Computed properties of CaAgCl3 (P-31m)

CaAgCl3 was derived from MgAgCl3 (P-31m) by replacing Mg by Ca.

Method
Our DFT code relaxed the cell in r2SCAN, with our DFT code's soft PAW datasets, plane waves to 500 eV, Gaussian smearing of 0.02 eV. That geometry also served for G0W0@r2SCAN (VASP). A copy was also relaxed with PBEsol (our DFT code).

Computing times, on virtual CPUs of a shared Intel Xeon server
Method | k-points | One run
r2SCAN (our DFT code) | 5×5×5 | 2.2 min on 1 CPU
PBEsol (our DFT code) | 5×5×5 | 68 s on 1 CPU
r2SCAN+D4 (our DFT code) | 5×5×5 | 70 s on 1 CPU
HSE06 (VASP) | 3×3×3 | not given
G0W0@r2SCAN (VASP) | 3×3×2 | not given
evGW0@r2SCAN (VASP) | 2×2×2 | not given
One run is the wall time to compute the 10-atom cell from scratch, at fixed geometry with those k-points, plus any analysis of its bands, orbitals and charges, which differs between methods.

The G0W0@r2SCAN gap is rough, as its basis and k-mesh aren't fully converged.

Structure
The crystal is trigonal (P-31m). Its primitive cell in fractional coordinates:
a, b, c = 7.135, 7.135, 6.02 Å; α, β, γ = 90°, 90°, 120°
Ca 0.3333 0.6667 0
Ca 0.6667 0.3333 0
Cl 0.3527 0 0.2458
Cl 0.6473 0 0.7542
Cl 0 0.3527 0.2458
Cl 0 0.6473 0.7542
Cl 0.6473 0.6473 0.2458
Cl 0.3527 0.3527 0.7542
Ag 0 0 0.2487
Ag 0 0 0.7513

Properties
Property | r2SCAN | G0W0@r2SCAN | PBEsol
Band gap (eV) | 3.82 | 5.50 | 3.27
Formation energy (eV/atom) | −1.871 | n/a | −1.637
Volume per atom (Å³) | 26.54 | n/a | 25.62
Mean static permittivity | n/a | n/a | 6.7

In r2SCAN the gap is direct; the valence edge is mainly Ag d and Cl p. The self-consistent evGW0@r2SCAN in the program VASP gives a band gap of 5.85 eV. The machine-learned potential SevenNet-0 disagrees on the volume per atom, giving 29.38 Å³. The hybrid HSE06 in our DFT code has no result, as it relaxes the parent to another structure. The hybrid HSE12s+SOC in our DFT code has no result, as its relaxation didn't settle in 14 steps.

Stability
At 0 K, r2SCAN finds a vibration that is very soft or unstable, though PBEsol finds no imaginary vibration at the zone centre.